Relaxed structures: Cu2ZnSnS4

In Cu2ZnSnS4, every Sn atom was replaced by Ti, Zr or Pb. Each began in the structure of Cu2ZnSnS4, and the atoms and the lattice relaxed within its symmetry.

Cu2ZnTiS4 (I-4), relaxed in PBE:
{"group": "I-4", "cell": {"a": 5.363, "c": 10.72}, "sites": [["Cu", "2a", 0, 0, 0], ["Cu", "2d", 0, 0.5, 0.75], ["S", "8g", 0.2457, 0.2525, 0.6236], ["Ti", "2b", 0, 0, 0.5], ["Zn", "2c", 0, 0.5, 0.25]]}

Cu2ZnPbS4 (I-4), relaxed in PBE:
{"group": "I-4", "cell": {"a": 5.545, "c": 11.093}, "sites": [["Cu", "2a", 0, 0, 0], ["Cu", "2d", 0, 0.5, 0.75], ["Pb", "2b", 0, 0, 0.5], ["S", "8g", 0.2187, 0.7722, 0.865], ["Zn", "2c", 0, 0.5, 0.25]]}
